Relaxed structures: CaGa2Sb2O7

In CaGa2Sb2O7, every Sb atom was replaced by P or Bi. Each began in the structure of CaGa2Sb2O7, and the atoms and the lattice relaxed within its symmetry.

CaGa2Sb2O7 (R32), relaxed in r2SCAN:
{"group": "R32", "cell": {"a": 5.334, "c": 23.168}, "sites": [["Ca", "3a", 0, 0, 0], ["Ga", "6c", 0, 0, 0.4221], ["O", "3b", 0, 0, 0.5], ["O", "18f", 0.0115, 0.3667, 0.9361], ["Sb", "6c", 0, 0, 0.2237]]}

CaGa2P2O7 (R32), relaxed in r2SCAN:
{"group": "R32", "cell": {"a": 5.03, "c": 24.185}, "sites": [["Ca", "3a", 0, 0, 0], ["Ga", "6c", 0, 0, 0.4282], ["O", "3b", 0, 0, 0.5], ["O", "18f", 0.0314, 0.3991, 0.9382], ["P", "6c", 0, 0, 0.2394]]}

CaGa2Bi2O7 (R32), unstable to distortion according to a learned potential, relaxed in PBEsol:
{"group": "R32", "cell": {"a": 5.395, "c": 23.004}, "sites": [["Bi", "6c", 0, 0, 0.2193], ["Ca", "3a", 0, 0, 0], ["Ga", "6c", 0, 0, 0.42], ["O", "3b", 0, 0, 0.5], ["O", "18f", 0.0028, 0.3484, 0.9355]]}
